Relaxed structures: InTe3

In InTe3, every In atom was replaced by Ag or Sb. Each began in the structure of InTe3, and the atoms and the lattice relaxed within its symmetry.

InTe3 (R3m), unstable to distortion according to a learned potential, relaxed in PBEsol (GPAW):
{"group": "R3m", "cell": {"a": 4.115, "c": 24.004}, "sites": [["In", "3a", 0, 0, 0.3915], ["Te", "3a", 0, 0, 0.2218], ["Te", "3a", 0, 0, 0.8022], ["Te", "3a", 0, 0, 0.983]]}

AgTe3 (R3m), unstable to distortion according to a learned potential, relaxed in PBEsol (GPAW):
{"group": "R3m", "cell": {"a": 4.076, "c": 22.347}, "sites": [["Ag", "3a", 0, 0, 0.6084], ["Te", "3a", 0, 0, 0.0108], ["Te", "3a", 0, 0, 0.2041], ["Te", "3a", 0, 0, 0.7782]]}

SbTe3 (R3m), unstable to distortion according to a learned potential, relaxed in PBEsol (GPAW):
{"group": "R3m", "cell": {"a": 4.11, "c": 24.561}, "sites": [["Sb", "3a", 0, 0, 0.6071], ["Te", "3a", 0, 0, 0.0209], ["Te", "3a", 0, 0, 0.1968], ["Te", "3a", 0, 0, 0.7767]]}

AgTe3 (R3m), held on the lattice of InTe3, relaxed in PBEsol (GPAW):
{"group": "R3m", "cell": {"a": 4.115, "c": 24.003}, "sites": [["Ag", "3a", 0, 0, 0.6083], ["Te", "3a", 0, 0, 0.0043], ["Te", "3a", 0, 0, 0.2044], ["Te", "3a", 0, 0, 0.7845]]}
